Computed properties of Ag2Cu2Sn (I4mm)

This crystal was modelled from Au2Cu2Sn (Imm2; itself made from Cu by substitution) by replacing Au by Ag.

Structure relaxed by r2SCAN in our DFT code. Relaxed separately: the hybrid HSE06 (our DFT code), PBEsol (our DFT code) and the machine-learned potential MACE-MPA-0.

Computing times, on virtual CPUs of a shared AMD EPYC server
Method | k-points | One run
r2SCAN (our DFT code) | 10×10×10 | 79 s on 1 CPU
PBEsol (our DFT code) | 10×10×10 | 46 s on 1 CPU
r2SCAN-L (VASP) | 10×10×10 | not given
r2SCAN (our DFT code, second run) | 10×10×10 | 2 min on 1 CPU
HISS (our DFT code) | 8×8×8 | 58 s on 6 CPUs
HSE06 (our DFT code) | 8×8×8 | 55 s on 6 CPUs
MACE-MPA-0 | n/a | under 1 s on 1 CPU
One run is the wall time to compute the 5-atom cell from scratch, at fixed geometry with those k-points, plus any analysis of its bands, orbitals and charges, which differs between methods.

A machine-learned potential finds that this structure, once disturbed, distorts and gains at least 9 meV per atom. HSE06 tends to make a metal's bands too wide and its moments too large, so a GGA is often nearer to measurement. The density of states is a broadened average over interpolated bands, and can be 20% or more from the value at the Fermi level itself.

Property | Method and value
Formation energy (eV/atom) | r2SCAN gives 0.157, HSE06 gives 0.090, PBEsol gives 0.096, MACE-MPA-0 gives 0.104
Volume per atom (Å³) | r2SCAN gives 16.48, HSE06 gives 16.88, PBEsol gives 15.99, MACE-MPA-0 gives 16.92
Bulk modulus (GPa) | HSE06 gives 83, MACE-MPA-0 gives 80
Density of states at E_F (states/eV per atom) | r2SCAN gives 0.28, HSE06 gives 0.24, PBEsol gives 0.30
Highest phonon at Γ (cm⁻¹) | r2SCAN gives 175, HSE06 gives 162, PBEsol gives 178, MACE-MPA-0 gives 161

It has no band gap in r2SCAN. It has none in HISS or HSE06 either. Local-orbital vdW-DF-cx in the program SIESTA has no result, as it relaxes the crystal to another structure.

At 0 K, r2SCAN finds no imaginary vibration at the zone centre, though PBEsol finds it unstable against strain. In r2SCAN it is unstable against its elements.

The crystal is tetragonal (I4mm). Its primitive cell in fractional coordinates:
a, b, c = 3.182, 3.182, 8.444 Å; α, β, γ = 100.86°, 100.86°, 90°
Cu 0.3895 0.3895 0.7791
Cu 0.2147 0.2147 0.4294
Sn 0.6112 0.6112 0.2224
Ag 0.981 0.981 0.9621
Ag 0.8035 0.8035 0.607